Relaxed structures: Mn4Fe4CO

In Mn4Fe4CO, every Mn atom was replaced by Zn or Cd. Each began in the structure of Mn4Fe4CO, and the atoms and the lattice relaxed within its symmetry.

Cd4Fe4CO (Pmmm), held on the lattice of Mn4Fe4CO, spin-polarized, relaxed in PBEsol (VASP):
{"group": "Pmmm", "cell": {"a": 3.756, "b": 3.798, "c": 7.538}, "sites": [["C", "1f", 0.5, 0.5, 0], ["Cd", "1d", 0.5, 0, 0.5], ["Cd", "1e", 0, 0.5, 0], ["Cd", "2t", 0.5, 0.5, 0.2478], ["Fe", "1b", 0.5, 0, 0], ["Fe", "1g", 0, 0.5, 0.5], ["Fe", "2q", 0, 0, 0.2554], ["O", "1h", 0.5, 0.5, 0.5]]}
